Relaxed structures: Hf2NbS3Te3

In Hf2NbS3Te3, every Nb atom was replaced by V, Sn, Ta or W. Each began in the structure of Hf2NbS3Te3, and the atoms and the lattice relaxed within its symmetry.

Hf2NbS3Te3 (P3m1), relaxed in rVV10:
{"group": "P3m1", "cell": {"a": 3.725, "c": 19.203}, "sites": [["Hf", "1a", 0, 0, 0.0025], ["Hf", "1a", 0, 0, 0.6666], ["Nb", "1a", 0, 0, 0.3408], ["S", "1b", "1/3", "2/3", 0.0774], ["S", "1b", "1/3", "2/3", 0.4107], ["S", "1c", "2/3", "1/3", 0.9277], ["Te", "1b", "1/3", "2/3", 0.7659], ["Te", "1c", "2/3", "1/3", 0.2413], ["Te", "1c", "2/3", "1/3", 0.5672]]}

Hf2VS3Te3 (P3m1), spin-polarized, relaxed in r2SCAN+rVV10:
{"group": "P3m1", "cell": {"a": 3.698, "c": 18.991}, "sites": [["Hf", "1a", 0, 0, 0.0035], ["Hf", "1a", 0, 0, 0.6631], ["S", "1b", "1/3", "2/3", 0.0774], ["S", "1b", "1/3", "2/3", 0.4021], ["S", "1c", "2/3", "1/3", 0.9289], ["Te", "1b", "1/3", "2/3", 0.7616], ["Te", "1c", "2/3", "1/3", 0.2511], ["Te", "1c", "2/3", "1/3", 0.5647], ["V", "1a", 0, 0, 0.3475]]}

Hf2TaS3Te3 (P3m1), relaxed in r2SCAN+rVV10:
{"group": "P3m1", "cell": {"a": 3.686, "c": 19.211}, "sites": [["Hf", "1a", 0, 0, 0.0027], ["Hf", "1a", 0, 0, 0.6666], ["S", "1b", "1/3", "2/3", 0.0767], ["S", "1b", "1/3", "2/3", 0.4085], ["S", "1c", "2/3", "1/3", 0.929], ["Ta", "1a", 0, 0, 0.3397], ["Te", "1b", "1/3", "2/3", 0.7641], ["Te", "1c", "2/3", "1/3", 0.2437], ["Te", "1c", "2/3", "1/3", 0.569]]}

Hf2WS3Te3 (P3m1), unstable to distortion according to a learned potential, relaxed in r2SCAN+rVV10:
{"group": "P3m1", "cell": {"a": 3.653, "c": 19.104}, "sites": [["Hf", "1a", 0, 0, 0.0034], ["Hf", "1a", 0, 0, 0.6644], ["S", "1b", "1/3", "2/3", 0.0787], ["S", "1b", "1/3", "2/3", 0.407], ["S", "1c", "2/3", "1/3", 0.9285], ["Te", "1b", "1/3", "2/3", 0.7631], ["Te", "1c", "2/3", "1/3", 0.2472], ["Te", "1c", "2/3", "1/3", 0.5656], ["W", "1a", 0, 0, 0.3421]]}

Hf2VS3Te3 (P3m1), held on the lattice of Hf2NbS3Te3, spin-polarized, relaxed in rVV10:
{"group": "P3m1", "cell": {"a": 3.725, "c": 19.205}, "sites": [["Hf", "1a", 0, 0, 0.0037], ["Hf", "1a", 0, 0, 0.6635], ["S", "1b", "1/3", "2/3", 0.0782], ["S", "1b", "1/3", "2/3", 0.4018], ["S", "1c", "2/3", "1/3", 0.9287], ["Te", "1b", "1/3", "2/3", 0.7631], ["Te", "1c", "2/3", "1/3", 0.2503], ["Te", "1c", "2/3", "1/3", 0.5639], ["V", "1a", 0, 0, 0.3468]]}

Hf2VS3Te3 (P3m1), held on the lattice of Hf2NbS3Te3, spin-polarized, relaxed in r2SCAN+rVV10:
{"group": "P3m1", "cell": {"a": 3.686, "c": 19.219}, "sites": [["Hf", "1a", 0, 0, 0.0031], ["Hf", "1a", 0, 0, 0.663], ["S", "1b", "1/3", "2/3", 0.0765], ["S", "1b", "1/3", "2/3", 0.4022], ["S", "1c", "2/3", "1/3", 0.9291], ["Te", "1b", "1/3", "2/3", 0.7608], ["Te", "1c", "2/3", "1/3", 0.2521], ["Te", "1c", "2/3", "1/3", 0.5655], ["V", "1a", 0, 0, 0.3477]]}
